Orthorhombic RhAlIn2 from first principles

This crystal was modelled from RhIn3 (P42/mnm) by relaxing it anew from a structure of space group Pnma, then replacing 33.3% of the In by Al in an ordered pattern.

The geometry is from PBEsol (VASP, 450 eV cutoff) under symmetry constraints. Values from the machine-learned potential PET-OMat-S follow a separate relaxation.

Computing times, on virtual CPUs of a shared Intel Xeon server
Method | k-points | One run
PBEsol (VASP) | 5×4×6 | 3.2 min on 4 CPUs
r2SCAN (VASP) | 5×4×6 | 4 min on 8 CPUs
PET-OMat-S | n/a | under 1 s on 1 CPU
One run is the wall time to compute the 16-atom cell from scratch, at fixed geometry with those k-points, plus any analysis of its bands, orbitals and charges, which differs between methods.

The density of states is a broadened average over interpolated bands, and can be 20% or more from the value at the Fermi level itself.

The crystal is orthorhombic (Pnma). Its primitive cell in fractional coordinates:
a, b, c = 6.896, 8.27, 5.367 Å; α, β, γ = 90°, 90°, 90°
Rh 0.1433 0.25 0.0275
Rh 0.8567 0.75 0.9725
Rh 0.3567 0.75 0.5275
Rh 0.6433 0.25 0.4725
Al 0.4881 0.25 0.8899
Al 0.5119 0.75 0.1101
Al 0.0119 0.75 0.3899
Al 0.9881 0.25 0.6101
In 0.1692 0.5547 0.8439
In 0.8308 0.4453 0.1561
In 0.3308 0.4453 0.3439
In 0.6692 0.5547 0.6561
In 0.6692 0.9453 0.6561
In 0.3308 0.0547 0.3439
In 0.8308 0.0547 0.1561
In 0.1692 0.9453 0.8439

Formation energy (eV/atom): PBEsol gives −0.320, PET-OMat-S gives −0.293
Volume per atom (Å³): PBEsol gives 19.13, PET-OMat-S gives 19.77
Density of states within 0.4 eV of E_F (states/eV per atom): PBEsol gives 0.37

It has no band gap in PBEsol. OptPBE-vdW in the program VASP has no result, as it relaxes the crystal to another structure.

At 0 K, PET-OMat-S finds a vibration that is very soft or unstable. Its PBEsol energy of mixing from RhIn3 and RhAl3 in the Pnma structure is +94 meV/atom.